Relaxed structures: TaCoNi

In TaCoNi, every Ni atom was replaced by Ru or Ir. Each began in the structure of TaCoNi, and the atoms and the lattice relaxed within its symmetry.

TaCoNi (Cmcm), relaxed in PBEsol (our DFT code):
{"group": "Cmcm", "cell": {"a": 3.858, "b": 8.262, "c": 4.747}, "sites": [["Co", "4c", 0, 0.3993, 0.25], ["Ni", "4a", 0, 0, 0], ["Ta", "4c", 0, 0.2946, 0.75]]}

TaCoNi (Cmcm), relaxed in BEEF-vdW (VASP):
{"group": "Cmcm", "cell": {"a": 3.927, "b": 8.342, "c": 4.824}, "sites": [["Co", "4c", 0, 0.3974, 0.25], ["Ni", "4a", 0, 0, 0], ["Ta", "4c", 0, 0.2947, 0.75]]}

TaCoNi (Cmcm), relaxed in r2SCAN+rVV10 (our DFT code):
{"group": "Cmcm", "cell": {"a": 3.858, "b": 8.271, "c": 4.747}, "sites": [["Co", "4c", 0, 0.3995, 0.25], ["Ni", "4a", 0, 0, 0], ["Ta", "4c", 0, 0.2944, 0.75]]}

TaCoNi (Cmcm), relaxed in HSE06 (our DFT code):
{"group": "Cmcm", "cell": {"a": 3.903, "b": 8.184, "c": 4.753}, "sites": [["Co", "4c", 0, 0.397, 0.25], ["Ni", "4a", 0, 0, 0], ["Ta", "4c", 0, 0.2949, 0.75]]}

TaCoNi (Cmcm), relaxed in HISS (our DFT code):
{"group": "Cmcm", "cell": {"a": 3.908, "b": 8.114, "c": 4.734}, "sites": [["Co", "4c", 0, 0.3976, 0.25], ["Ni", "4a", 0, 0, 0], ["Ta", "4c", 0, 0.2952, 0.75]]}

TaCoRu (P63/mmc), relaxed in BEEF-vdW (VASP):
{"group": "P6_3/mmc", "cell": {"a": 4.269, "c": 5.322}, "sites": [["Co", "2c", "1/3", "2/3", 0.25], ["Ru", "2a", 0, 0, 0], ["Ta", "2d", "1/3", "2/3", 0.75]]}

TaCoRu (P63/mmc), relaxed in r2SCAN+rVV10 (our DFT code):
{"group": "P6_3/mmc", "cell": {"a": 4.212, "c": 5.266}, "sites": [["Co", "2c", "1/3", "2/3", 0.25], ["Ru", "2a", 0, 0, 0], ["Ta", "2d", "1/3", "2/3", 0.75]]}

TaCoRu (P63/mmc), relaxed in HSE06 (our DFT code):
{"group": "P6_3/mmc", "cell": {"a": 4.194, "c": 5.297}, "sites": [["Co", "2c", "1/3", "2/3", 0.25], ["Ru", "2a", 0, 0, 0], ["Ta", "2d", "1/3", "2/3", 0.75]]}

TaCoRu (started in P63/mmc), relaxed in HISS (our DFT code):
{"group": "Cmcm", "cell": {"a": 4.175, "b": 7.231, "c": 5.282}, "sites": [["Co", "4c", 0, 0.3334, 0.75], ["Ru", "4a", 0, 0, 0], ["Ta", "4c", 0, 0.3334, 0.25]]}

TaCoIr (P63/mmc), relaxed in BEEF-vdW (VASP):
{"group": "P6_3/mmc", "cell": {"a": 4.277, "c": 5.372}, "sites": [["Co", "2c", "1/3", "2/3", 0.25], ["Ir", "2a", 0, 0, 0], ["Ta", "2d", "1/3", "2/3", 0.75]]}

TaCoIr (P63/mmc), relaxed in r2SCAN+rVV10 (our DFT code):
{"group": "P6_3/mmc", "cell": {"a": 4.222, "c": 5.311}, "sites": [["Co", "2c", "1/3", "2/3", 0.25], ["Ir", "2a", 0, 0, 0], ["Ta", "2d", "1/3", "2/3", 0.75]]}

TaCoIr (P63/mmc), relaxed in HSE06 (our DFT code):
{"group": "P6_3/mmc", "cell": {"a": 4.211, "c": 5.326}, "sites": [["Co", "2c", "1/3", "2/3", 0.25], ["Ir", "2a", 0, 0, 0], ["Ta", "2d", "1/3", "2/3", 0.75]]}

TaCoIr (P63/mmc), relaxed in HISS (our DFT code):
{"group": "P6_3/mmc", "cell": {"a": 4.191, "c": 5.308}, "sites": [["Co", "2c", "1/3", "2/3", 0.25], ["Ir", "2a", 0, 0, 0], ["Ta", "2d", "1/3", "2/3", 0.75]]}

TaCoIr (Cmcm), held on the lattice of TaCoNi, relaxed in r2SCAN (our DFT code):
{"group": "Cmcm", "cell": {"a": 3.872, "b": 8.295, "c": 4.759}, "sites": [["Co", "4c", 0, 0.3908, 0.25], ["Ir", "4a", 0, 0, 0], ["Ta", "4c", 0, 0.3014, 0.75]]}

TaCoIr (Cmcm), held on the lattice of TaCoNi, relaxed in PBEsol (our DFT code):
{"group": "Cmcm", "cell": {"a": 3.858, "b": 8.262, "c": 4.747}, "sites": [["Co", "4c", 0, 0.3904, 0.25], ["Ir", "4a", 0, 0, 0], ["Ta", "4c", 0, 0.3017, 0.75]]}

TaCoIr (Cmcm), held on the lattice of TaCoNi, relaxed in BEEF-vdW (VASP):
{"group": "Cmcm", "cell": {"a": 3.927, "b": 8.342, "c": 4.824}, "sites": [["Co", "4c", 0, 0.3899, 0.25], ["Ir", "4a", 0, 0, 0], ["Ta", "4c", 0, 0.302, 0.75]]}

TaCoIr (Cmcm), held on the lattice of TaCoNi, relaxed in r2SCAN+rVV10 (our DFT code):
{"group": "Cmcm", "cell": {"a": 3.858, "b": 8.271, "c": 4.747}, "sites": [["Co", "4c", 0, 0.3903, 0.25], ["Ir", "4a", 0, 0, 0], ["Ta", "4c", 0, 0.3016, 0.75]]}

TaCoIr (Cmcm), held on the lattice of TaCoNi, relaxed in HSE06 (our DFT code):
{"group": "Cmcm", "cell": {"a": 3.903, "b": 8.184, "c": 4.753}, "sites": [["Co", "4c", 0, 0.3893, 0.25], ["Ir", "4a", 0, 0, 0], ["Ta", "4c", 0, 0.3028, 0.75]]}

TaCoIr (Cmcm), held on the lattice of TaCoNi, relaxed in HISS (our DFT code):
{"group": "Cmcm", "cell": {"a": 3.908, "b": 8.113, "c": 4.734}, "sites": [["Co", "4c", 0, 0.3884, 0.25], ["Ir", "4a", 0, 0, 0], ["Ta", "4c", 0, 0.3038, 0.75]]}
